Relaxed structures: Sc3Ni2Zn

Biaxial strain was applied to Sc3Ni2Zn in the (100) plane. Positive strain is tensile. Indices refer to the conventional cell of the ordered crystal (P4/mmm). The atoms and the rest of the lattice relaxed, so that the only stress is the imposed one.

Sc3Ni2Zn (P4/mmm), relaxed in AM05 (VASP):
{"group": "P4/mmm", "cell": {"a": 3.186, "c": 9.583}, "sites": [["Ni", "2h", 0.5, 0.5, 0.1614], ["Sc", "1a", 0, 0, 0], ["Sc", "2g", 0, 0, 0.317], ["Zn", "1d", 0.5, 0.5, 0.5]]}

Sc3Ni2Zn (P4/mmm), relaxed in HSE06 (our DFT code):
{"group": "P4/mmm", "cell": {"a": 3.215, "c": 9.685}, "sites": [["Ni", "2h", 0.5, 0.5, 0.1599], ["Sc", "1a", 0, 0, 0], ["Sc", "2g", 0, 0, 0.319], ["Zn", "1d", 0.5, 0.5, 0.5]]}

Sc3Ni2Zn (P4/mmm), relaxed in BLYP (SIESTA):
{"group": "P4/mmm", "cell": {"a": 3.243, "c": 9.753}, "sites": [["Ni", "2h", 0.5, 0.5, 0.1635], ["Sc", "1a", 0, 0, 0], ["Sc", "2g", 0, 0, 0.3169], ["Zn", "1d", 0.5, 0.5, 0.5]]}

Sc3Ni2Zn (P4/mmm), -2.4% biaxial strain in the (100) plane, relaxed in PBEsol (our DFT code):
{"group": "Pmmm", "cell": {"a": 3.105, "b": 3.263, "c": 9.334}, "sites": [["Ni", "2t", 0.5, 0.5, 0.1617], ["Sc", "1a", 0, 0, 0], ["Sc", "2q", 0, 0, 0.3198], ["Zn", "1h", 0.5, 0.5, 0.5]]}

Sc3Ni2Zn (P4/mmm), -2.4% biaxial strain in the (100) plane, relaxed in r2SCAN (our DFT code):
{"group": "Pmmm", "cell": {"a": 3.129, "b": 3.283, "c": 9.416}, "sites": [["Ni", "2t", 0.5, 0.5, 0.1614], ["Sc", "1a", 0, 0, 0], ["Sc", "2q", 0, 0, 0.3196], ["Zn", "1h", 0.5, 0.5, 0.5]]}

Sc3Ni2Zn (P4/mmm), -2.4% biaxial strain in the (100) plane, relaxed in r2SCAN-L (VASP):
{"group": "Pmmm", "cell": {"a": 3.134, "b": 3.292, "c": 9.42}, "sites": [["Ni", "2t", 0.5, 0.5, 0.1617], ["Sc", "1a", 0, 0, 0], ["Sc", "2q", 0, 0, 0.3205], ["Zn", "1h", 0.5, 0.5, 0.5]]}

Sc3Ni2Zn (P4/mmm), -2.4% biaxial strain in the (100) plane, relaxed in HSE06 (our DFT code):
{"group": "Pmmm", "cell": {"a": 3.138, "b": 3.302, "c": 9.452}, "sites": [["Ni", "2t", 0.5, 0.5, 0.1607], ["Sc", "1a", 0, 0, 0], ["Sc", "2q", 0, 0, 0.3188], ["Zn", "1h", 0.5, 0.5, 0.5]]}

Sc3Ni2Zn (P4/mmm), -2.4% biaxial strain in the (100) plane, relaxed in BLYP (SIESTA):
{"group": "Pmmm", "cell": {"a": 3.165, "b": 3.323, "c": 9.515}, "sites": [["Ni", "2t", 0.5, 0.5, 0.1635], ["Sc", "1a", 0, 0, 0], ["Sc", "2q", 0, 0, 0.3199], ["Zn", "1h", 0.5, 0.5, 0.5]]}

Sc3Ni2Zn (P4/mmm), -1.2% biaxial strain in the (100) plane, relaxed in PBEsol (our DFT code):
{"group": "Pmmm", "cell": {"a": 3.143, "b": 3.218, "c": 9.449}, "sites": [["Ni", "2t", 0.5, 0.5, 0.1617], ["Sc", "1a", 0, 0, 0], ["Sc", "2q", 0, 0, 0.3181], ["Zn", "1h", 0.5, 0.5, 0.5]]}

Sc3Ni2Zn (P4/mmm), -1.2% biaxial strain in the (100) plane, relaxed in r2SCAN (our DFT code):
{"group": "Pmmm", "cell": {"a": 3.168, "b": 3.24, "c": 9.531}, "sites": [["Ni", "2t", 0.5, 0.5, 0.1614], ["Sc", "1a", 0, 0, 0], ["Sc", "2q", 0, 0, 0.318], ["Zn", "1h", 0.5, 0.5, 0.5]]}

Sc3Ni2Zn (P4/mmm), -1.2% biaxial strain in the (100) plane, relaxed in r2SCAN-L (VASP):
{"group": "Pmmm", "cell": {"a": 3.172, "b": 3.246, "c": 9.536}, "sites": [["Ni", "2t", 0.5, 0.5, 0.1616], ["Sc", "1a", 0, 0, 0], ["Sc", "2q", 0, 0, 0.3187], ["Zn", "1h", 0.5, 0.5, 0.5]]}

Sc3Ni2Zn (P4/mmm), -1.2% biaxial strain in the (100) plane, relaxed in HSE06 (our DFT code):
{"group": "Pmmm", "cell": {"a": 3.177, "b": 3.265, "c": 9.568}, "sites": [["Ni", "2t", 0.5, 0.5, 0.1603], ["Sc", "1a", 0, 0, 0], ["Sc", "2q", 0, 0, 0.3189], ["Zn", "1h", 0.5, 0.5, 0.5]]}

Sc3Ni2Zn (P4/mmm), -1.2% biaxial strain in the (100) plane, relaxed in BLYP (SIESTA):
{"group": "Pmmm", "cell": {"a": 3.204, "b": 3.281, "c": 9.632}, "sites": [["Ni", "2t", 0.5, 0.5, 0.1633], ["Sc", "1a", 0, 0, 0], ["Sc", "2q", 0, 0, 0.318], ["Zn", "1h", 0.5, 0.5, 0.5]]}

Sc3Ni2Zn (P4/mmm), +1.2% biaxial strain in the (100) plane, relaxed in PBEsol (our DFT code):
{"group": "Pmmm", "cell": {"a": 3.145, "b": 3.219, "c": 9.678}, "sites": [["Ni", "2t", 0.5, 0.5, 0.1611], ["Sc", "1a", 0, 0, 0], ["Sc", "2q", 0, 0, 0.3163], ["Zn", "1h", 0.5, 0.5, 0.5]]}

Sc3Ni2Zn (P4/mmm), +1.2% biaxial strain in the (100) plane, relaxed in r2SCAN (our DFT code):
{"group": "Pmmm", "cell": {"a": 3.171, "b": 3.245, "c": 9.763}, "sites": [["Ni", "2t", 0.5, 0.5, 0.1607], ["Sc", "1a", 0, 0, 0], ["Sc", "2q", 0, 0, 0.3164], ["Zn", "1h", 0.5, 0.5, 0.5]]}

Sc3Ni2Zn (P4/mmm), +1.2% biaxial strain in the (100) plane, relaxed in r2SCAN-L (VASP):
{"group": "Pmmm", "cell": {"a": 3.178, "b": 3.249, "c": 9.768}, "sites": [["Ni", "2t", 0.5, 0.5, 0.1615], ["Sc", "1a", 0, 0, 0], ["Sc", "2q", 0, 0, 0.3171], ["Zn", "1h", 0.5, 0.5, 0.5]]}

Sc3Ni2Zn (P4/mmm), +1.2% biaxial strain in the (100) plane, relaxed in HSE06 (our DFT code):
{"group": "Pmmm", "cell": {"a": 3.172, "b": 3.254, "c": 9.801}, "sites": [["Ni", "2t", 0.5, 0.5, 0.1598], ["Sc", "1a", 0, 0, 0], ["Sc", "2q", 0, 0, 0.3164], ["Zn", "1h", 0.5, 0.5, 0.5]]}

Sc3Ni2Zn (P4/mmm), +1.2% biaxial strain in the (100) plane, relaxed in BLYP (SIESTA):
{"group": "Pmmm", "cell": {"a": 3.208, "b": 3.282, "c": 9.866}, "sites": [["Ni", "2t", 0.5, 0.5, 0.1628], ["Sc", "1a", 0, 0, 0], ["Sc", "2q", 0, 0, 0.316], ["Zn", "1h", 0.5, 0.5, 0.5]]}

Sc3Ni2Zn (P4/mmm), +2.4% biaxial strain in the (100) plane, relaxed in PBEsol (our DFT code):
{"group": "Pmmm", "cell": {"a": 3.109, "b": 3.257, "c": 9.793}, "sites": [["Ni", "2t", 0.5, 0.5, 0.1609], ["Sc", "1a", 0, 0, 0], ["Sc", "2q", 0, 0, 0.3158], ["Zn", "1h", 0.5, 0.5, 0.5]]}

Sc3Ni2Zn (P4/mmm), +2.4% biaxial strain in the (100) plane, relaxed in AM05 (VASP):
{"group": "Pmmm", "cell": {"a": 3.115, "b": 3.263, "c": 9.815}, "sites": [["Ni", "2t", 0.5, 0.5, 0.1608], ["Sc", "1a", 0, 0, 0], ["Sc", "2q", 0, 0, 0.3158], ["Zn", "1h", 0.5, 0.5, 0.5]]}

Sc3Ni2Zn (P4/mmm), +2.4% biaxial strain in the (100) plane, relaxed in r2SCAN (our DFT code):
{"group": "Pmmm", "cell": {"a": 3.138, "b": 3.283, "c": 9.879}, "sites": [["Ni", "2t", 0.5, 0.5, 0.1605], ["Sc", "1a", 0, 0, 0], ["Sc", "2q", 0, 0, 0.3159], ["Zn", "1h", 0.5, 0.5, 0.5]]}

Sc3Ni2Zn (P4/mmm), +2.4% biaxial strain in the (100) plane, relaxed in r2SCAN-L (VASP):
{"group": "Pmmm", "cell": {"a": 3.143, "b": 3.288, "c": 9.884}, "sites": [["Ni", "2t", 0.5, 0.5, 0.1612], ["Sc", "1a", 0, 0, 0], ["Sc", "2q", 0, 0, 0.3165], ["Zn", "1h", 0.5, 0.5, 0.5]]}

Sc3Ni2Zn (P4/mmm), +2.4% biaxial strain in the (100) plane, relaxed in HSE06 (our DFT code):
{"group": "Pmmm", "cell": {"a": 3.14, "b": 3.292, "c": 9.917}, "sites": [["Ni", "2t", 0.5, 0.5, 0.1596], ["Sc", "1a", 0, 0, 0], ["Sc", "2q", 0, 0, 0.3141], ["Zn", "1h", 0.5, 0.5, 0.5]]}

Sc3Ni2Zn (P4/mmm), +2.4% biaxial strain in the (100) plane, relaxed in BLYP (SIESTA):
{"group": "Pmmm", "cell": {"a": 3.171, "b": 3.321, "c": 9.983}, "sites": [["Ni", "2t", 0.5, 0.5, 0.1623], ["Sc", "1a", 0, 0, 0], ["Sc", "2q", 0, 0, 0.3151], ["Zn", "1h", 0.5, 0.5, 0.5]]}

Sc3Ni2Zn (P4/mmm), +2.4% biaxial strain in the (100) plane, other dimensions held, relaxed in PBEsol (our DFT code):
{"group": "Pmmm", "cell": {"a": 3.181, "b": 3.257, "c": 9.793}, "sites": [["Ni", "2t", 0.5, 0.5, 0.161], ["Sc", "1a", 0, 0, 0], ["Sc", "2q", 0, 0, 0.3153], ["Zn", "1h", 0.5, 0.5, 0.5]]}

Sc3Ni2Zn (P4/mmm), +2.4% biaxial strain in the (100) plane, other dimensions held, relaxed in r2SCAN (our DFT code):
{"group": "Pmmm", "cell": {"a": 3.206, "b": 3.283, "c": 9.879}, "sites": [["Ni", "2t", 0.5, 0.5, 0.1606], ["Sc", "1a", 0, 0, 0], ["Sc", "2q", 0, 0, 0.3155], ["Zn", "1h", 0.5, 0.5, 0.5]]}

Sc3Ni2Zn (P4/mmm), +2.4% biaxial strain in the (100) plane, other dimensions held, relaxed in r2SCAN-L (VASP):
{"group": "Pmmm", "cell": {"a": 3.211, "b": 3.288, "c": 9.884}, "sites": [["Ni", "2t", 0.5, 0.5, 0.1615], ["Sc", "1a", 0, 0, 0], ["Sc", "2q", 0, 0, 0.3161], ["Zn", "1h", 0.5, 0.5, 0.5]]}

Sc3Ni2Zn (P4/mmm), +2.4% biaxial strain in the (100) plane, other dimensions held, relaxed in HSE06 (our DFT code):
{"group": "Pmmm", "cell": {"a": 3.215, "b": 3.292, "c": 9.917}, "sites": [["Ni", "2t", 0.5, 0.5, 0.1597], ["Sc", "1a", 0, 0, 0], ["Sc", "2q", 0, 0, 0.3152], ["Zn", "1h", 0.5, 0.5, 0.5]]}

Sc3Ni2Zn (P4/mmm), +2.4% biaxial strain in the (100) plane, other dimensions held, relaxed in BLYP (SIESTA):
{"group": "Pmmm", "cell": {"a": 3.243, "b": 3.321, "c": 9.983}, "sites": [["Ni", "2t", 0.5, 0.5, 0.1617], ["Sc", "1a", 0, 0, 0], ["Sc", "2q", 0, 0, 0.3145], ["Zn", "1h", 0.5, 0.5, 0.5]]}
